Computed properties of Ba2SrRhSe6 (Fm-3m)

Ba2SrRhSe6 was derived from Ba2SrIrO6 (R-3m) by replacing O by Se, then replacing Ir by Rh.

How was it computed?
VASP relaxed the cell in r2SCAN, with PBE PAW potentials (Se, Sr_sv, Rh_pv, Ba_sv_GW), a 520 eV cutoff, Gaussian smearing of 0.1 eV. That geometry also served for PBEsol+SOC (VASP). A copy was also relaxed with PBEsol (Quantum ESPRESSO).

Computing times, on virtual CPUs of a shared Intel Xeon server
Method | k-points | One run
r2SCAN (VASP) | 6×6×6 | not given
r2SCAN (GPAW) | 6×6×6 | 3.5 min on 8 CPUs
PBEsol (Quantum ESPRESSO) | 6×6×6 | not given
PBEsol+SOC (VASP) | 6×6×6 | not given
TM (VASP) | 6×6×6 | not given
LAK (VASP) | 6×6×6 | not given
One run is the wall time to compute the 10-atom cell from scratch, at fixed geometry with those k-points, plus any analysis of its bands, orbitals and charges, which differs between methods.

A machine-learned potential finds that this structure, once disturbed, distorts and gains at least 161 meV per atom. r2SCAN tends to overstate a metal's moments. The density of states is a broadened average over interpolated bands, and can be 20% or more from the value at the Fermi level itself. The spins were started parallel, and another order may lie lower.

Where are the atoms?
data_Ba2SrRhSe6
_symmetry_space_group_name_H-M 'Fm-3m'
_symmetry_Int_Tables_number 225
_cell_length_a 10.61
_cell_length_b 10.61
_cell_length_c 10.61
_cell_angle_alpha 90
_cell_angle_beta 90
_cell_angle_gamma 90
loop_
_atom_site_label
_atom_site_fract_x
_atom_site_fract_y
_atom_site_fract_z
Se1 0 0 0.27
Sr1 0 0 0
Ba1 0.25 0.25 0.25
Rh1 0 0 0.5

What does the calculation predict?
Method | Formation energy (eV/atom) | Spin moment per atom (μB) | Volume per atom (Å³) | Density of states at E_F (states/eV per atom)
r2SCAN | −1.225 | 0.19 | 29.86 | 1.04
PBEsol | −1.034 | 0.11 | 28.59 | 1.23
PBEsol+SOC | n/a | 0.02 | n/a | 1.24

It has no band gap in r2SCAN, and the states at the Fermi level are mainly Se p and Rh d. The hybrid HSE06 in the program VASP has no result, as it failed a test of convergence.

What is known of its stability?
At 0 K, the machine-learned potential PET-OMat-S finds it unstable, with imaginary vibration at the zone centre (down to 49i cm⁻¹).